Relaxed structures: Th2FeSnN2As2

In Th2FeSnN2As2, every Fe atom was replaced by Cr or Ni. Each began in the structure of Th2FeSnN2As2, and the atoms and the lattice relaxed within its symmetry.

Th2FeSnN2As2 (P-4m2), spin-polarized, relaxed in PBEsol (VASP):
{"group": "P-4m2", "cell": {"a": 4.002, "c": 9.283}, "sites": [["As", "2g", 0, 0.5, 0.8037], ["Fe", "1b", 0.5, 0.5, 0], ["N", "1c", 0.5, 0.5, 0.5], ["N", "1d", 0, 0, 0.5], ["Sn", "1a", 0, 0, 0], ["Th", "2g", 0, 0.5, 0.3728]]}

Th2FeSnN2As2 (P-4m2), spin-polarized, relaxed in rSCAN (VASP):
{"group": "P-4m2", "cell": {"a": 4.044, "c": 9.586}, "sites": [["As", "2g", 0, 0.5, 0.807], ["Fe", "1b", 0.5, 0.5, 0], ["N", "1c", 0.5, 0.5, 0.5], ["N", "1d", 0, 0, 0.5], ["Sn", "1a", 0, 0, 0], ["Th", "2g", 0, 0.5, 0.3776]]}

Th2CrSnN2As2 (P-4m2), spin-polarized, unstable to distortion according to a learned potential, relaxed in PBEsol (VASP):
{"group": "P-4m2", "cell": {"a": 4.05, "c": 9.312}, "sites": [["As", "2g", 0, 0.5, 0.8024], ["Cr", "1b", 0.5, 0.5, 0], ["N", "1c", 0.5, 0.5, 0.5], ["N", "1d", 0, 0, 0.5], ["Sn", "1a", 0, 0, 0], ["Th", "2g", 0, 0.5, 0.3758]]}

Th2NiSnN2As2 (P-4m2), unstable to distortion according to a learned potential, relaxed in PBEsol (VASP):
{"group": "P-4m2", "cell": {"a": 4.021, "c": 9.073}, "sites": [["As", "2g", 0, 0.5, 0.8076], ["N", "1c", 0.5, 0.5, 0.5], ["N", "1d", 0, 0, 0.5], ["Ni", "1b", 0.5, 0.5, 0], ["Sn", "1a", 0, 0, 0], ["Th", "2g", 0, 0.5, 0.3706]]}

Th2NiSnN2As2 (P-4m2), unstable to distortion according to a learned potential, relaxed in rSCAN (VASP):
{"group": "P-4m2", "cell": {"a": 4.043, "c": 9.318}, "sites": [["As", "2g", 0, 0.5, 0.8138], ["N", "1c", 0.5, 0.5, 0.5], ["N", "1d", 0, 0, 0.5], ["Ni", "1b", 0.5, 0.5, 0], ["Sn", "1a", 0, 0, 0], ["Th", "2g", 0, 0.5, 0.3739]]}
